Computed properties of HfZnCd (Imma)

HfZnCd was modelled from HfZn2 (Fd-3m) by making a 1 + 1 superlattice of Zn and Cd (110) planes.

Method
The geometry is from PBEsol (VASP, 450 eV cutoff) under symmetry constraints. Values from the machine-learned potential PET-OMat-S follow a separate relaxation.

Computing times, on virtual CPUs of a shared server
Method | k-points | One run
PBEsol (VASP) | 10×10×10 | 3.4 min on 2 CPUs
PET-OMat-S | n/a | under 1 s on 1 CPU
One run is the wall time to compute the 6-atom cell from scratch, at fixed geometry with those k-points, plus any analysis of its bands, orbitals and charges, which differs between methods.

The density of states is a broadened average over interpolated bands, and can be 20% or more from the value at the Fermi level itself. The orbitals' densities at the program's own Fermi level add up to more than the PBEsol density of states. Two such values in three are over 10% too low, and some by half. A review of the runs doubts the density of states, as the average over energy may be far from the value at the Fermi level itself, and can even change the other way.

Structure
data_HfZnCd
_symmetry_space_group_name_H-M 'Imma'
_symmetry_Int_Tables_number 74
_cell_length_a 5.29
_cell_length_b 5.442
_cell_length_c 7.505
_cell_angle_alpha 90
_cell_angle_beta 90
_cell_angle_gamma 90
loop_
_atom_site_label
_atom_site_fract_x
_atom_site_fract_y
_atom_site_fract_z
Cd1 0 0 0.5
Zn1 0.25 0.25 0.25
Hf1 0 0.75 0.1215

Stability
At 0 K, PET-OMat-S finds no imaginary vibration in a supercell of 48 atoms.

Properties
Property | PBEsol | PET-OMat-S
Formation energy (eV/atom) | −0.034 | −0.012
Volume per atom (Å³) | 18.00 | 18.95
Bulk modulus (GPa) | n/a | 99
Density of states within 0.4 eV of E_F (states/eV per atom) | 0.92 | n/a

It has no band gap in PBEsol, and the states at the Fermi level are mainly Hf d.